Crystal record: YTaO4 (I41md)

This crystal was built from ScTaO4 (I41md; itself made from AlTaO4 by substitution) by replacing Sc by Y.

How was it computed?
Structure relaxed by PBE in the program VASP. Also run on that structure: r2SCAN (VASP). Relaxed separately: the machine-learned potential SevenNet-0.

Computing times, on virtual CPUs of a shared server
Method | k-points | One run
PBE (VASP) | 5×5×5 | 3.3 min on 1 CPU
r2SCAN (VASP) | 5×5×5 | 3.2 min on 2 CPUs
SevenNet-0 | n/a | under 1 s on 1 CPU
One run is the wall time to compute the 12-atom cell from scratch, at fixed geometry with those k-points, plus any analysis of its bands, orbitals and charges, which differs between methods.

Where are the atoms?
The crystal is tetragonal (I41md). Its primitive cell in extended XYZ format, in Å:
12
Lattice="3.4857 3.4857 -3.3224 -3.4857 -3.4857 -3.3224 -3.4857 3.4857 3.3224" pbc="T T T"
O 0 4.881 -1.498
O -3.486 1.307 -1.858
O -1.395 0 -3.159
O -1.307 0 -0.197
O -2.09 3.486 0.163
O -5.665 0 -0.197
O -3.486 -1.307 -1.858
O 0 2.09 -1.498
Y 0 0 -4.984
Y 0 3.486 -3.322
Ta 0 0 -1.595
Ta -3.486 0 -3.256

What is known of its stability?
At 0 K, PBE finds no imaginary vibration at the zone centre.

What does the calculation predict?
Property | Method and value
Band gap (eV) | PBE gives 3.32, r2SCAN gives 3.76
Formation energy (eV/atom) | PBE gives −3.198, SevenNet-0 gives −3.209
Volume per atom (Å³) | PBE gives 13.46, SevenNet-0 gives 13.57
Bulk modulus (GPa) | PBE gives 176, SevenNet-0 gives 171
Harmonic-mean electron mass (m_e) | PBE gives 1.034, r2SCAN gives 1.067
Harmonic-mean hole mass (m_e) | PBE gives 2.16, r2SCAN gives 2.14

In PBE the gap is indirect; the valence edge is mainly O p; the conduction edge is mainly Ta d.

What has been measured?
A sample of this composition has been made, with a cell that fits P2/c (Lepple et al., 2020).